Relaxed structures: Cu3Sn2Bi

In Cu3Sn2Bi, one Sn atom in 12 was replaced by Ge, In or Sb. All runs used one cell of 36 atoms, in which the atoms and the lattice relaxed.

Cu3Sn2Bi (P63/mmc), relaxed in r2SCAN:
{"group": "P6_3/mmc", "cell": {"a": 4.224, "c": 15.194}, "sites": [["Bi", "2c", "1/3", "2/3", 0.25], ["Cu", "2a", 0, 0, 0], ["Cu", "4e", 0, 0, 0.1631], ["Sn", "4f", "1/3", "2/3", 0.5803]]}

Cu3Sn2Bi (P63/mmc), relaxed in PBEsol:
{"group": "P6_3/mmc", "cell": {"a": 4.202, "c": 15.065}, "sites": [["Bi", "2d", "1/3", "2/3", 0.75], ["Cu", "2a", 0, 0, 0], ["Cu", "4e", 0, 0, 0.1634], ["Sn", "4f", "1/3", "2/3", 0.0807]]}

Cu3Sn2Bi (P63/mmc), relaxed in r2SCAN+SOC:
{"group": "P6_3/mmc", "cell": {"a": 4.217, "c": 15.278}, "sites": [["Bi", "2d", "1/3", "2/3", 0.75], ["Cu", "2a", 0, 0, 0], ["Cu", "4e", 0, 0, 0.1626], ["Sn", "4f", "1/3", "2/3", 0.0792]]}

Cu3Sn2Bi (P63/mmc), relaxed in HSE06:
{"group": "P6_3/mmc", "cell": {"a": 4.244, "c": 15.287}, "sites": [["Bi", "2c", "1/3", "2/3", 0.25], ["Cu", "2a", 0, 0, 0], ["Cu", "4e", 0, 0, 0.1636], ["Sn", "4f", "1/3", "2/3", 0.5809]]}

Ge substituting for Sn in Cu3Sn2Bi (P63/mmc), 1 in 12, relaxed in r2SCAN:
{"group": "P31m", "cell": {"a": 7.286, "c": 15.184}, "sites": [["Bi", "1a", 0, 0, 0.2488], ["Bi", "2b", "1/3", "2/3", 0.2495], ["Bi", "3c", 0, 0.6631, 0.7518], ["Cu", "3c", 0, 0.3203, 0.8385], ["Cu", "3c", 0, 0.3205, 0.9985], ["Cu", "3c", 0, 0.3319, 0.6639], ["Cu", "3c", 0, 0.3328, 0.3367], ["Cu", "3c", 0, 0.3329, 0.5003], ["Cu", "3c", 0, 0.3333, 0.162], ["Ge", "1a", 0, 0, 0.92], ["Sn", "1a", 0, 0, 0.5819], ["Sn", "2b", "1/3", "2/3", 0.5808], ["Sn", "2b", "1/3", "2/3", 0.9199], ["Sn", "3c", 0, 0.6636, 0.0784], ["Sn", "3c", 0, 0.6668, 0.4196]]}

Ge substituting for Sn in Cu3Sn2Bi (P63/mmc), 1 in 12, relaxed in PBEsol:
{"group": "P31m", "cell": {"a": 7.248, "c": 15.05}, "sites": [["Bi", "1a", 0, 0, 0.2487], ["Bi", "2b", "1/3", "2/3", 0.2495], ["Bi", "3c", 0, 0.6632, 0.7519], ["Cu", "3c", 0, 0.3205, 0.9986], ["Cu", "3c", 0, 0.3208, 0.8381], ["Cu", "3c", 0, 0.3318, 0.6642], ["Cu", "3c", 0, 0.3328, 0.3364], ["Cu", "3c", 0, 0.333, 0.5003], ["Cu", "3c", 0, 0.3333, 0.1623], ["Ge", "1a", 0, 0, 0.9191], ["Sn", "1a", 0, 0, 0.5821], ["Sn", "2b", "1/3", "2/3", 0.5812], ["Sn", "2b", "1/3", "2/3", 0.9195], ["Sn", "3c", 0, 0.6635, 0.0788], ["Sn", "3c", 0, 0.6668, 0.4193]]}

Ge substituting for Sn in Cu3Sn2Bi (P63/mmc), 1 in 12, relaxed in r2SCAN+SOC:
{"group": "P31m", "cell": {"a": 7.272, "c": 15.276}, "sites": [["Bi", "1a", 0, 0, 0.2487], ["Bi", "2b", "1/3", "2/3", 0.2494], ["Bi", "3c", 0, 0.6634, 0.7516], ["Cu", "3c", 0, 0.3198, 0.8391], ["Cu", "3c", 0, 0.3211, 0.9985], ["Cu", "3c", 0, 0.3322, 0.6633], ["Cu", "3c", 0, 0.3328, 0.3373], ["Cu", "3c", 0, 0.3329, 0.5003], ["Cu", "3c", 0, 0.3333, 0.1614], ["Ge", "1a", 0, 0, 0.9221], ["Sn", "1a", 0, 0, 0.581], ["Sn", "2b", "1/3", "2/3", 0.5798], ["Sn", "2b", "1/3", "2/3", 0.9208], ["Sn", "3c", 0, 0.6637, 0.0773], ["Sn", "3c", 0, 0.6668, 0.4207]]}

Ge substituting for Sn in Cu3Sn2Bi (P63/mmc), 1 in 12, relaxed in HSE06:
{"group": "P31m", "cell": {"a": 7.32, "c": 15.273}, "sites": [["Bi", "1a", 0, 0, 0.2487], ["Bi", "2b", "1/3", "2/3", 0.2495], ["Bi", "3c", 0, 0.6628, 0.7518], ["Cu", "3c", 0, 0.3204, 0.838], ["Cu", "3c", 0, 0.3205, 0.9986], ["Cu", "3c", 0, 0.3319, 0.6644], ["Cu", "3c", 0, 0.3326, 0.5003], ["Cu", "3c", 0, 0.3328, 0.3361], ["Cu", "3c", 0, 0.3333, 0.1626], ["Ge", "1a", 0, 0, 0.9195], ["Sn", "1a", 0, 0, 0.5826], ["Sn", "2b", "1/3", "2/3", 0.5812], ["Sn", "2b", "1/3", "2/3", 0.9194], ["Sn", "3c", 0, 0.6633, 0.0788], ["Sn", "3c", 0, 0.6669, 0.419]]}

In substituting for Sn in Cu3Sn2Bi (P63/mmc), 1 in 12, relaxed in r2SCAN:
{"group": "P31m", "cell": {"a": 7.313, "c": 15.186}, "sites": [["Bi", "1a", 0, 0, 0.2502], ["Bi", "2b", "1/3", "2/3", 0.2497], ["Bi", "3c", 0, 0.6688, 0.7505], ["Cu", "3c", 0, 0.3335, 0.337], ["Cu", "3c", 0, 0.3336, 0.5], ["Cu", "3c", 0, 0.3336, 0.1631], ["Cu", "3c", 0, 0.3341, 0.6632], ["Cu", "3c", 0, 0.3355, 0.0001], ["Cu", "3c", 0, 0.3364, 0.8367], ["In", "1a", 0, 0, 0.9201], ["Sn", "1a", 0, 0, 0.5794], ["Sn", "2b", "1/3", "2/3", 0.5804], ["Sn", "2b", "1/3", "2/3", 0.9199], ["Sn", "3c", 0, 0.6661, 0.4201], ["Sn", "3c", 0, 0.6687, 0.0795]]}

In substituting for Sn in Cu3Sn2Bi (P63/mmc), 1 in 12, relaxed in PBEsol:
{"group": "P31m", "cell": {"a": 7.273, "c": 15.056}, "sites": [["Bi", "1a", 0, 0, 0.2501], ["Bi", "2b", "1/3", "2/3", 0.2498], ["Bi", "3c", 0, 0.6686, 0.7504], ["Cu", "3c", 0, 0.3334, 0.3366], ["Cu", "3c", 0, 0.3335, 0.5], ["Cu", "3c", 0, 0.3337, 0.1634], ["Cu", "3c", 0, 0.3341, 0.6635], ["Cu", "3c", 0, 0.3352, 0.0001], ["Cu", "3c", 0, 0.3359, 0.8364], ["In", "1a", 0, 0, 0.9197], ["Sn", "1a", 0, 0, 0.5801], ["Sn", "2b", "1/3", "2/3", 0.5808], ["Sn", "2b", "1/3", "2/3", 0.9195], ["Sn", "3c", 0, 0.6661, 0.4196], ["Sn", "3c", 0, 0.6685, 0.0799]]}

In substituting for Sn in Cu3Sn2Bi (P63/mmc), 1 in 12, relaxed in r2SCAN+SOC:
{"group": "P31m", "cell": {"a": 7.3, "c": 15.272}, "sites": [["Bi", "1a", 0, 0, 0.25], ["Bi", "2b", "1/3", "2/3", 0.2496], ["Bi", "3c", 0, 0.6691, 0.7507], ["Cu", "3c", 0, 0.3334, 0.3375], ["Cu", "3c", 0, 0.3337, 0.5001], ["Cu", "3c", 0, 0.3338, 0.1625], ["Cu", "3c", 0, 0.3341, 0.6627], ["Cu", "3c", 0, 0.3356, 0], ["Cu", "3c", 0, 0.3366, 0.8371], ["In", "1a", 0, 0, 0.9206], ["Sn", "1a", 0, 0, 0.5783], ["Sn", "2b", "1/3", "2/3", 0.5793], ["Sn", "2b", "1/3", "2/3", 0.9209], ["Sn", "3c", 0, 0.6664, 0.4212], ["Sn", "3c", 0, 0.6688, 0.0786]]}

In substituting for Sn in Cu3Sn2Bi (P63/mmc), 1 in 12, relaxed in HSE06:
{"group": "P31m", "cell": {"a": 7.348, "c": 15.282}, "sites": [["Bi", "1a", 0, 0, 0.2505], ["Bi", "2b", "1/3", "2/3", 0.2497], ["Bi", "3c", 0, 0.6687, 0.7502], ["Cu", "3c", 0, 0.3335, 0.1637], ["Cu", "3c", 0, 0.3335, 0.3365], ["Cu", "3c", 0, 0.3336, 0.5], ["Cu", "3c", 0, 0.3341, 0.6636], ["Cu", "3c", 0, 0.3357, 0.0002], ["Cu", "3c", 0, 0.3368, 0.836], ["In", "1a", 0, 0, 0.9194], ["Sn", "1a", 0, 0, 0.5797], ["Sn", "2b", "1/3", "2/3", 0.5809], ["Sn", "2b", "1/3", "2/3", 0.9194], ["Sn", "3c", 0, 0.666, 0.4196], ["Sn", "3c", 0, 0.6688, 0.0804]]}

Sb substituting for Sn in Cu3Sn2Bi (P63/mmc), 1 in 12, relaxed in r2SCAN:
{"group": "P31m", "cell": {"a": 7.32, "c": 15.218}, "sites": [["Bi", "1a", 0, 0, 0.2495], ["Bi", "2b", "1/3", "2/3", 0.2505], ["Bi", "3c", 0, 0.6637, 0.7494], ["Cu", "3c", 0, 0.3309, 0.837], ["Cu", "3c", 0, 0.3311, 0.0001], ["Cu", "3c", 0, 0.3322, 0.6628], ["Cu", "3c", 0, 0.3325, 0.1632], ["Cu", "3c", 0, 0.3328, 0.3369], ["Cu", "3c", 0, 0.333, 0.4999], ["Sb", "1a", 0, 0, 0.9197], ["Sn", "1a", 0, 0, 0.5811], ["Sn", "2b", "1/3", "2/3", 0.5801], ["Sn", "2b", "1/3", "2/3", 0.92], ["Sn", "3c", 0, 0.6639, 0.0808], ["Sn", "3c", 0, 0.6666, 0.4195]]}

Sb substituting for Sn in Cu3Sn2Bi (P63/mmc), 1 in 12, relaxed in PBEsol:
{"group": "P31m", "cell": {"a": 7.281, "c": 15.079}, "sites": [["Bi", "1a", 0, 0, 0.2494], ["Bi", "2b", "1/3", "2/3", 0.2504], ["Bi", "3c", 0, 0.6639, 0.7496], ["Cu", "3c", 0, 0.3309, 0.8367], ["Cu", "3c", 0, 0.3312, 0.0001], ["Cu", "3c", 0, 0.3322, 0.6632], ["Cu", "3c", 0, 0.3327, 0.1635], ["Cu", "3c", 0, 0.3328, 0.3365], ["Cu", "3c", 0, 0.333, 0.4999], ["Sb", "1a", 0, 0, 0.9191], ["Sn", "1a", 0, 0, 0.5815], ["Sn", "2b", "1/3", "2/3", 0.5804], ["Sn", "2b", "1/3", "2/3", 0.9195], ["Sn", "3c", 0, 0.6642, 0.0811], ["Sn", "3c", 0, 0.6666, 0.4192]]}

Sb substituting for Sn in Cu3Sn2Bi (P63/mmc), 1 in 12, relaxed in r2SCAN+SOC:
{"group": "P31m", "cell": {"a": 7.31, "c": 15.285}, "sites": [["Bi", "1a", 0, 0, 0.2496], ["Bi", "2b", "1/3", "2/3", 0.2503], ["Bi", "3c", 0, 0.664, 0.7493], ["Cu", "3c", 0, 0.3312, 0.0001], ["Cu", "3c", 0, 0.3313, 0.8375], ["Cu", "3c", 0, 0.3323, 0.1627], ["Cu", "3c", 0, 0.3325, 0.6624], ["Cu", "3c", 0, 0.3329, 0.4999], ["Cu", "3c", 0, 0.333, 0.3374], ["Sb", "1a", 0, 0, 0.9208], ["Sn", "1a", 0, 0, 0.5803], ["Sn", "2b", "1/3", "2/3", 0.5791], ["Sn", "2b", "1/3", "2/3", 0.921], ["Sn", "3c", 0, 0.6641, 0.0797], ["Sn", "3c", 0, 0.6667, 0.4205]]}

Sb substituting for Sn in Cu3Sn2Bi (P63/mmc), 1 in 12, relaxed in HSE06:
{"group": "P31m", "cell": {"a": 7.35, "c": 15.318}, "sites": [["Bi", "1a", 0, 0, 0.2495], ["Bi", "2b", "1/3", "2/3", 0.2507], ["Bi", "3c", 0, 0.663, 0.7494], ["Cu", "3c", 0, 0.3297, 0.8367], ["Cu", "3c", 0, 0.3303, 0], ["Cu", "3c", 0, 0.332, 0.6634], ["Cu", "3c", 0, 0.3323, 0.1637], ["Cu", "3c", 0, 0.3326, 0.3363], ["Cu", "3c", 0, 0.3326, 0.4999], ["Sb", "1a", 0, 0, 0.9195], ["Sn", "1a", 0, 0, 0.5821], ["Sn", "2b", "1/3", "2/3", 0.5806], ["Sn", "2b", "1/3", "2/3", 0.9196], ["Sn", "3c", 0, 0.6633, 0.081], ["Sn", "3c", 0, 0.6664, 0.4188]]}
